Relaxed structures: BaAg2SnSe3Te

In BaAg2SnSe3Te, one Sn atom in 4 was replaced by Al, Fe or In. All runs used one cell of 32 atoms, in which the atoms and the lattice relaxed.

Al substituting for Sn in BaAg2SnSe3Te (P1), 1 in 4, relaxed in r2SCAN:
32
Lattice="7.9542 -6.5596 -0.0691 -0.4418 0.3571 -10.6782 1.6235 9.7062 5.3774" pbc="T T T"
Te 5.547 -4.435 -10.234
Ba 2.546 -0.165 -8.126
Se 1.165 3.025 -8.058
Sn 6.588 -3.36 -7.924
Se 5.897 -0.915 -7.849
Se 5.714 -4.639 -5.901
Se 4.401 1.954 -5.88
Ag 5.388 -0.708 -5.276
Ag 4.148 5.999 -5.306
Ag 2.407 3.395 -5.172
Te 8.461 -1.276 -4.92
Te 1.923 -1.202 -4.792
Ba 6.799 -3.549 -2.785
Ba 5.442 2.936 -2.777
Se 5.22 -0.472 -2.689
Se 4.071 6.116 -2.693
Se 8.796 2.204 -2.554
Al 2.842 -0.232 -2.513
Se 2.133 2.054 -2.531
Sn 1.544 6.321 -2.523
Se 2.013 -1.43 -0.616
Se 8.637 -1.491 -0.548
Ag 6.611 0.016 -0.181
Ag 0.005 0.039 -0.094
Ag 1.761 2.38 0.026
Ag 8.573 2.428 0.033
Ag 5.351 6.582 0.049
Te 4.708 1.792 0.474
Se 8.278 2.691 2.604
Ba 1.789 6.161 2.604
Sn 5.739 2.868 2.783
Se 5.077 5.318 2.819

Al substituting for Sn in BaAg2SnSe3Te (P1), 1 in 4, relaxed in PBEsol:
32
Lattice="7.7962 -6.4596 -0.1128 -0.3867 0.3348 -10.5024 1.542 9.5351 5.2984" pbc="T T T"
Te 5.459 -4.359 -10.164
Ba 2.541 -0.167 -8.035
Se 1.219 2.98 -7.906
Sn 6.477 -3.31 -7.826
Se 5.821 -0.846 -7.76
Se 4.292 1.848 -5.792
Ag 5.236 -0.737 -5.207
Ag 3.994 5.817 -5.201
Ag 2.351 3.311 -5.092
Te 8.278 -1.259 -4.946
Te 1.923 -1.17 -4.775
Ba 6.698 -3.493 -2.811
Ba 5.355 2.879 -2.783
Se 5.198 -0.461 -2.638
Se 8.62 2.202 -2.583
Se 4.037 5.997 -2.624
Al 2.817 -0.228 -2.478
Se 2.11 2.066 -2.514
Sn 1.501 6.205 -2.475
Se 8.442 -1.547 -0.555
Se 1.968 -1.449 -0.598
Se 7.145 4.896 -0.525
Ag 6.464 -0.055 -0.08
Ag 1.677 2.305 0.029
Ag 8.355 2.334 -0.017
Ag 5.197 6.384 0.104
Te 4.574 1.759 0.388
Se 8.133 2.653 2.525
Ba 1.743 6.075 2.528
Sn 5.592 2.815 2.711
Se 4.955 5.282 2.776
Ag 9.315 3.064 5.146

Fe substituting for Sn in BaAg2SnSe3Te (P1), 1 in 4, spin-polarized, relaxed in r2SCAN:
32
Lattice="7.942 -6.5638 -0.049 -0.4567 0.371 -10.6758 1.6217 9.6966 5.3655" pbc="T T T"
Te 5.546 -4.438 -10.222
Ba 2.52 -0.167 -8.126
Se 1.148 3.041 -8.077
Sn 6.561 -3.349 -7.903
Se 5.866 -0.907 -7.804
Se 5.688 -4.641 -5.886
Se 4.371 1.972 -5.881
Ag 4.139 5.985 -5.299
Ag 5.253 -0.702 -5.236
Ag 2.388 3.436 -5.211
Te 8.422 -1.264 -4.906
Te 1.931 -1.173 -4.774
Ba 6.786 -3.536 -2.772
Ba 5.428 2.923 -2.777
Se 4.064 6.105 -2.691
Se 5.226 -0.458 -2.644
Se 2.132 2.072 -2.572
Fe 2.846 -0.215 -2.489
Se 8.781 2.195 -2.528
Sn 1.535 6.313 -2.528
Se 2.022 -1.466 -0.611
Se 0.689 5.06 -0.476
Ag 0.034 0.031 -0.131
Ag 6.615 0 -0.131
Ag 1.765 2.366 -0.009
Ag 8.566 2.429 0.043
Ag 5.293 6.538 0.058
Te 4.696 1.774 0.475
Se 8.263 2.694 2.604
Ba 1.794 6.175 2.607
Sn 5.725 2.864 2.775
Se 5.072 5.318 2.818

Fe substituting for Sn in BaAg2SnSe3Te (P1), 1 in 4, spin-polarized, relaxed in PBEsol:
32
Lattice="7.7804 -6.4414 -0.0617 -0.4231 0.3713 -10.4771 1.5623 9.495 5.2558" pbc="T T T"
Te 5.427 -4.35 -10.107
Ba 2.52 -0.145 -8.01
Se 1.193 2.991 -7.976
Sn 6.441 -3.28 -7.775
Se 5.786 -0.821 -7.612
Se 4.229 1.941 -5.771
Ag 4.01 5.875 -5.231
Ag 1.145 9.777 -5.189
Ag 4.876 -0.674 -5.094
Ag 2.304 3.447 -5.14
Te 8.166 -1.178 -4.896
Te 1.915 -1.099 -4.717
Ba 6.679 -3.46 -2.774
Ba 5.34 2.867 -2.78
Se 2.103 2.037 -2.621
Se 4.033 5.985 -2.644
Se 5.194 -0.44 -2.522
Fe 2.859 -0.192 -2.471
Se 8.625 2.215 -2.509
Sn 1.494 6.186 -2.495
Se 2.035 -1.425 -0.608
Se 0.717 4.86 -0.45
Se 7.115 4.881 -0.523
Ag 1.74 2.224 -0.071
Ag 8.334 2.36 0.038
Ag 5.059 6.29 0.023
Ag 6.536 -0.124 0.085
Te 4.622 1.703 0.379
Ba 1.777 6.069 2.536
Se 8.141 2.651 2.575
Sn 5.597 2.815 2.689
Se 4.973 5.28 2.712

In substituting for Sn in BaAg2SnSe3Te (P1), 1 in 4, relaxed in r2SCAN:
32
Lattice="8.0204 -6.5952 -0.0587 -0.4461 0.376 -10.7366 1.5971 9.701 5.3908" pbc="T T T"
Te 5.584 -4.442 -10.28
Ba 2.562 -0.161 -8.164
Se 1.146 3.048 -8.112
Sn 6.634 -3.368 -7.97
Se 5.946 -0.917 -7.908
Se 5.762 -4.651 -5.941
Se 4.422 1.937 -5.93
Ag 9.14 3.491 -5.404
Ag 5.512 -0.722 -5.333
Ag 4.139 5.934 -5.34
Ag 2.462 3.418 -5.225
Te 1.863 -1.32 -4.914
Te 0.523 5.259 -4.883
Ba 6.854 -3.571 -2.79
Se 5.424 -0.463 -2.752
Ba 5.474 2.938 -2.787
Se 4.058 6.109 -2.733
Se 8.838 2.179 -2.561
In 2.848 -0.252 -2.534
Se 2.142 2.239 -2.535
Sn 1.525 6.325 -2.544
Se 1.917 -1.541 -0.494
Se 8.66 -1.499 -0.547
Ag 6.658 0.031 -0.158
Ag 1.735 2.417 0.03
Ag 8.545 2.388 0.023
Ag 5.381 6.567 0.008
Te 4.715 1.77 0.478
Se 8.298 2.673 2.598
Ba 1.755 6.147 2.625
Sn 5.758 2.848 2.789
Se 5.087 5.303 2.837

In substituting for Sn in BaAg2SnSe3Te (P1), 1 in 4, relaxed in PBEsol:
32
Lattice="7.8635 -6.4943 -0.1137 -0.3744 0.3557 -10.5501 1.5085 9.5286 5.3025" pbc="T T T"
Te 5.503 -4.368 -10.204
Ba 2.577 -0.163 -8.068
Sn 6.543 -3.325 -7.874
Se 1.221 2.991 -7.949
Se 5.875 -0.86 -7.832
Se 5.673 -4.646 -5.859
Se 4.331 1.833 -5.833
Ag 5.384 -0.74 -5.277
Ag 8.936 3.365 -5.315
Ag 4.023 5.783 -5.254
Ag 2.404 3.316 -5.133
Te 8.364 -1.322 -4.97
Te 1.852 -1.294 -4.893
Ba 6.748 -3.514 -2.818
Ba 5.389 2.881 -2.797
Se 5.383 -0.457 -2.718
Se 4.034 5.995 -2.676
Se 8.668 2.179 -2.592
In 2.812 -0.25 -2.501
Se 2.116 2.24 -2.511
Sn 1.495 6.211 -2.497
Se 8.476 -1.547 -0.565
Ag 6.514 -0.03 -0.103
Ag 1.658 2.349 0.035
Ag 8.335 2.313 -0.025
Ag 5.235 6.378 0.046
Te 4.583 1.738 0.385
Se 8.156 2.625 2.526
Ba 1.704 6.049 2.548
Sn 5.61 2.792 2.714
Se 4.955 5.259 2.759
Se 3.374 7.973 4.819
